Crystal record: La3Rh2CuIn3 (P-62m)

The starting structure is a calculated one from the Open Quantum Materials Database.

r2SCAN: meta-GGA DFT (our DFT code), gave the structure
HSE06: hybrid DFT (our DFT code), at the r2SCAN geometry
PBEsol: plane-wave DFT (our DFT code), relaxed for itself

Computing times, on virtual CPUs of a shared AMD EPYC server
Method | k-points | One run
r2SCAN (our DFT code) | 5×5×7 | 54 s on 1 CPU
r2SCAN (VASP) | 5×5×7 | not given
PBEsol (our DFT code) | 5×5×7 | 29 s on 1 CPU
r2SCAN+SOC (our DFT code) | 5×5×7 | 69 s on 2 CPUs
HSE06 (our DFT code) | 5×5×7 | 91 s on 6 CPUs
HSEsol (our DFT code) | 5×5×7 | 72 s on 6 CPUs
One run is the wall time to compute the 9-atom cell from scratch, at fixed geometry with those k-points, plus any analysis of its bands, orbitals and charges, which differs between methods.

HSE06 tends to make a metal's bands too wide and its moments too large, so a GGA is often nearer to measurement. The density of states is a broadened average over interpolated bands, and can be 20% or more from the value at the Fermi level itself.

The crystal is hexagonal (P-62m). Its primitive cell in JSON:
{"lattice_angstrom": [[7.6048, 0.0, 0.0], [-3.8024, 6.5859, 0.0], [0.0, 0.0, 4.1587]], "species": ["Cu", "Rh", "Rh", "In", "In", "In", "La", "La", "La"], "fractional": [[0.0, 0.0, 0.0], [0.3333, 0.6667, 0.5], [0.6667, 0.3333, 0.5], [0.7589, 0.0, 0.5], [0.2411, 0.2411, 0.5], [0.0, 0.7589, 0.5], [0.4194, 0.0, 0.0], [0.5806, 0.5806, 0.0], [0.0, 0.4194, 0.0]]}

At 0 K, PBEsol finds no imaginary vibration at the zone centre, though the machine-learned potential PET-OMAD-S finds a vibration that is very soft or unstable.

Property | Method and value
Formation energy (eV/atom) | r2SCAN gives −0.713, PBEsol gives −0.630
Volume per atom (Å³) | r2SCAN gives 23.14, PBEsol gives 22.33
Bulk modulus (GPa) | PBEsol gives 88
Density of states at E_F (states/eV per atom) | r2SCAN gives 0.68, HSE06 gives 0.55, PBEsol gives 0.71
Shear modulus (GPa) | PBEsol gives 36
Debye temperature from elasticity (K) | PBEsol gives 244

It has no band gap in r2SCAN. It has none in HSE06 or HSEsol either. PBEsol in the program GPAW has no result, as it didn't converge within the allowed steps.